Relaxed structures: InGa2N3

Biaxial strain was applied to InGa2N3 in the (100) plane. Positive strain is tensile. Indices refer to the conventional cell of the ordered crystal (Cm). On the cubic axes of the simpler crystal in which Ga and In aren't told apart, (100) is of the type {111}. The atoms and the rest of the lattice relaxed, so that the only stress is the imposed one.

InGa2N3 (Cm), -2% biaxial strain in the (100) plane, relaxed in PBE (VASP):
{"group": "Cm", "cell": {"a": 5.815, "b": 9.815, "c": 5.666, "beta": 108.78}, "sites": [["Ga", "2a", 0.0029, 0.5, 0.5023], ["Ga", "2a", 0.4961, 0.5, 0.997], ["Ga", "4b", 0.4992, 0.3369, 0.5001], ["In", "4b", 0.4951, 0.1677, 0.9998], ["N", "2a", 0.1281, 0, 0.3695], ["N", "2a", 0.1434, 0.5, 0.8634], ["N", "4b", 0.1108, 0.1545, 0.8596], ["N", "4b", 0.1346, 0.3317, 0.3994]]}

InGa2N3 (Cm), -1% biaxial strain in the (100) plane, relaxed in PBE (VASP):
{"group": "Cm", "cell": {"a": 5.795, "b": 9.915, "c": 5.724, "beta": 109.08}, "sites": [["Ga", "2a", 0.0023, 0.5, 0.5023], ["Ga", "2a", 0.4976, 0.5, 0.9965], ["Ga", "4b", 0.4993, 0.3368, 0.501], ["In", "4b", 0.4982, 0.1677, 0.0004], ["N", "2a", 0.1261, 0, 0.369], ["N", "2a", 0.1422, 0.5, 0.8623], ["N", "4b", 0.1107, 0.1545, 0.8596], ["N", "4b", 0.1327, 0.3318, 0.399]]}

InGa2N3 (Cm), +1% biaxial strain in the (100) plane, relaxed in PBE (VASP):
{"group": "Cm", "cell": {"a": 5.757, "b": 10.115, "c": 5.84, "beta": 109.66}, "sites": [["Ga", "2a", 0.4985, 0, 0.4976], ["Ga", "2a", 0.5, 0.5, 0.0047], ["Ga", "4b", 0.0003, 0.1633, 0.4975], ["In", "4b", 0.4964, 0.1677, 0.9984], ["N", "2a", 0.3601, 0, 0.1393], ["N", "2a", 0.377, 0.5, 0.6316], ["N", "4b", 0.3705, 0.1681, 0.6019], ["N", "4b", 0.39, 0.3455, 0.1405]]}

InGa2N3 (Cm), +2% biaxial strain in the (100) plane, relaxed in PBE (VASP):
{"group": "Cm", "cell": {"a": 5.741, "b": 10.215, "c": 5.898, "beta": 109.95}, "sites": [["Ga", "2a", 0.4989, 0, 0.4976], ["Ga", "2a", 0.499, 0.5, 0.0054], ["Ga", "4b", 0.0002, 0.1633, 0.4968], ["In", "4b", 0.4941, 0.1677, 0.9979], ["N", "2a", 0.3612, 0, 0.14], ["N", "2a", 0.3782, 0.5, 0.6318], ["N", "4b", 0.3718, 0.1681, 0.6024], ["N", "4b", 0.3904, 0.3454, 0.1405]]}

InGa2N3 (Cm), +2% biaxial strain in the (100) plane, other dimensions held, relaxed in PBE (VASP):
{"group": "Cm", "cell": {"a": 5.788, "b": 10.215, "c": 5.898, "beta": 109.73}, "sites": [["Ga", "2a", 0.4983, 0, 0.4973], ["Ga", "2a", 0.4999, 0.5, 0.0056], ["Ga", "4b", 0.0003, 0.1633, 0.497], ["In", "4b", 0.496, 0.1676, 0.9984], ["N", "2a", 0.3605, 0, 0.1393], ["N", "2a", 0.3771, 0.5, 0.6315], ["N", "4b", 0.3707, 0.168, 0.6024], ["N", "4b", 0.3901, 0.3453, 0.1403]]}
